Relaxed structures: TaNbW2As8

Biaxial strain was applied to TaNbW2As8 in the (100) plane. Positive strain is tensile. Indices refer to the conventional cell of the ordered crystal (Cm). The atoms and the rest of the lattice relaxed, so that the only stress is the imposed one.

TaNbW2As8 (Cm), relaxed in PBEsol (VASP):
{"group": "Cm", "cell": {"a": 13.555, "b": 3.334, "c": 9.204, "beta": 96.96}, "sites": [["As", "2a", 0.0537, 0, 0.6539], ["As", "2a", 0.0556, 0.5, 0.1469], ["As", "2a", 0.2341, 0.5, 0.8797], ["As", "2a", 0.2359, 0, 0.3778], ["As", "2a", 0.2643, 0.5, 0.6223], ["As", "2a", 0.2658, 0, 0.1203], ["As", "2a", 0.4444, 0, 0.8529], ["As", "2a", 0.4463, 0.5, 0.3462], ["Nb", "2a", 0.0981, 0.5, 0.442], ["Ta", "2a", 0.4019, 0, 0.5582], ["W", "2a", 0.0996, 0, 0.947], ["W", "2a", 0.4003, 0.5, 0.0527]]}

TaNbW2As8 (Cm), -1% biaxial strain in the (100) plane, relaxed in r2SCAN (VASP):
{"group": "Cm", "cell": {"a": 13.675, "b": 3.355, "c": 9.134, "beta": 96.59}, "sites": [["As", "2a", 0.0518, 0, 0.6531], ["As", "2a", 0.0547, 0.5, 0.1451], ["As", "2a", 0.2341, 0.5, 0.8796], ["As", "2a", 0.2362, 0, 0.3775], ["As", "2a", 0.2643, 0.5, 0.6227], ["As", "2a", 0.2659, 0, 0.1204], ["As", "2a", 0.4452, 0, 0.8546], ["As", "2a", 0.4479, 0.5, 0.3472], ["Nb", "2a", 0.0988, 0.5, 0.4419], ["Ta", "2a", 0.4012, 0, 0.5583], ["W", "2a", 0.1001, 0, 0.9467], ["W", "2a", 0.3997, 0.5, 0.053]]}

TaNbW2As8 (Cm), -1% biaxial strain in the (100) plane, relaxed in PBEsol (VASP):
{"group": "Cm", "cell": {"a": 13.642, "b": 3.301, "c": 9.112, "beta": 96.85}, "sites": [["As", "2a", 0.0533, 0, 0.6544], ["As", "2a", 0.0556, 0.5, 0.1474], ["As", "2a", 0.2342, 0.5, 0.8795], ["As", "2a", 0.236, 0, 0.3783], ["As", "2a", 0.2641, 0.5, 0.6219], ["As", "2a", 0.2658, 0, 0.1206], ["As", "2a", 0.4444, 0, 0.8524], ["As", "2a", 0.4467, 0.5, 0.3456], ["Nb", "2a", 0.0983, 0.5, 0.4424], ["Ta", "2a", 0.4017, 0, 0.5577], ["W", "2a", 0.0998, 0, 0.9469], ["W", "2a", 0.4, 0.5, 0.0528]]}

TaNbW2As8 (Cm), -2% biaxial strain in the (100) plane, relaxed in r2SCAN (VASP):
{"group": "Cm", "cell": {"a": 13.764, "b": 3.321, "c": 9.042, "beta": 96.48}, "sites": [["As", "2a", 0.0515, 0, 0.6536], ["As", "2a", 0.0548, 0.5, 0.1456], ["As", "2a", 0.2341, 0.5, 0.8795], ["As", "2a", 0.2363, 0, 0.378], ["As", "2a", 0.2642, 0.5, 0.6222], ["As", "2a", 0.2659, 0, 0.1205], ["As", "2a", 0.4451, 0, 0.8541], ["As", "2a", 0.4483, 0.5, 0.3465], ["Nb", "2a", 0.0989, 0.5, 0.4424], ["Ta", "2a", 0.4011, 0, 0.5578], ["W", "2a", 0.1004, 0, 0.9466], ["W", "2a", 0.3994, 0.5, 0.0531]]}

TaNbW2As8 (Cm), -2% biaxial strain in the (100) plane, relaxed in PBEsol (VASP):
{"group": "Cm", "cell": {"a": 13.733, "b": 3.268, "c": 9.02, "beta": 96.75}, "sites": [["As", "2a", 0.053, 0, 0.6548], ["As", "2a", 0.0554, 0.5, 0.148], ["As", "2a", 0.2341, 0.5, 0.8793], ["As", "2a", 0.236, 0, 0.3787], ["As", "2a", 0.264, 0.5, 0.6214], ["As", "2a", 0.2658, 0, 0.1208], ["As", "2a", 0.4446, 0, 0.8519], ["As", "2a", 0.4471, 0.5, 0.3451], ["Nb", "2a", 0.0985, 0.5, 0.4429], ["Ta", "2a", 0.4015, 0, 0.5572], ["W", "2a", 0.1001, 0, 0.9468], ["W", "2a", 0.3997, 0.5, 0.0529]]}

TaNbW2As8 (Cm), -3% biaxial strain in the (100) plane, relaxed in r2SCAN (VASP):
{"group": "Cm", "cell": {"a": 13.856, "b": 3.287, "c": 8.95, "beta": 96.39}, "sites": [["As", "2a", 0.0511, 0, 0.6541], ["As", "2a", 0.0547, 0.5, 0.1462], ["As", "2a", 0.234, 0.5, 0.8794], ["As", "2a", 0.2364, 0, 0.3785], ["As", "2a", 0.2641, 0.5, 0.6217], ["As", "2a", 0.266, 0, 0.1207], ["As", "2a", 0.4452, 0, 0.8536], ["As", "2a", 0.4487, 0.5, 0.3459], ["Nb", "2a", 0.099, 0.5, 0.4428], ["Ta", "2a", 0.401, 0, 0.5574], ["W", "2a", 0.1007, 0, 0.9465], ["W", "2a", 0.3991, 0.5, 0.0532]]}

TaNbW2As8 (Cm), -3% biaxial strain in the (100) plane, relaxed in PBEsol (VASP):
{"group": "Cm", "cell": {"a": 13.833, "b": 3.234, "c": 8.928, "beta": 96.67}, "sites": [["As", "2a", 0.0526, 0, 0.6552], ["As", "2a", 0.0552, 0.5, 0.1486], ["As", "2a", 0.234, 0.5, 0.8791], ["As", "2a", 0.236, 0, 0.3792], ["As", "2a", 0.264, 0.5, 0.621], ["As", "2a", 0.2659, 0, 0.121], ["As", "2a", 0.4448, 0, 0.8514], ["As", "2a", 0.4476, 0.5, 0.3445], ["Nb", "2a", 0.0987, 0.5, 0.4435], ["Ta", "2a", 0.4013, 0, 0.5567], ["W", "2a", 0.1005, 0, 0.9468], ["W", "2a", 0.3994, 0.5, 0.053]]}

TaNbW2As8 (Cm), -3% biaxial strain in the (100) plane, other dimensions held, relaxed in r2SCAN (VASP):
{"group": "Cm", "cell": {"a": 13.581, "b": 3.287, "c": 8.95, "beta": 96.51}, "sites": [["As", "2a", 0.0525, 0, 0.6544], ["As", "2a", 0.0553, 0.5, 0.1467], ["As", "2a", 0.2344, 0.5, 0.879], ["As", "2a", 0.2364, 0, 0.3775], ["As", "2a", 0.2639, 0.5, 0.6226], ["As", "2a", 0.2656, 0, 0.121], ["As", "2a", 0.4447, 0, 0.8532], ["As", "2a", 0.4474, 0.5, 0.3457], ["Nb", "2a", 0.0988, 0.5, 0.4421], ["Ta", "2a", 0.4012, 0, 0.558], ["W", "2a", 0.1005, 0, 0.9463], ["W", "2a", 0.3994, 0.5, 0.0535]]}

TaNbW2As8 (Cm), -3% biaxial strain in the (100) plane, other dimensions held, relaxed in PBEsol (VASP):
{"group": "Cm", "cell": {"a": 13.549, "b": 3.234, "c": 8.928, "beta": 96.75}, "sites": [["As", "2a", 0.0541, 0, 0.6556], ["As", "2a", 0.0561, 0.5, 0.149], ["As", "2a", 0.2345, 0.5, 0.8788], ["As", "2a", 0.2361, 0, 0.3783], ["As", "2a", 0.2638, 0.5, 0.6218], ["As", "2a", 0.2655, 0, 0.1213], ["As", "2a", 0.444, 0, 0.851], ["As", "2a", 0.4462, 0.5, 0.3443], ["Nb", "2a", 0.0983, 0.5, 0.4427], ["Ta", "2a", 0.4017, 0, 0.5575], ["W", "2a", 0.1001, 0, 0.9465], ["W", "2a", 0.3997, 0.5, 0.0533]]}
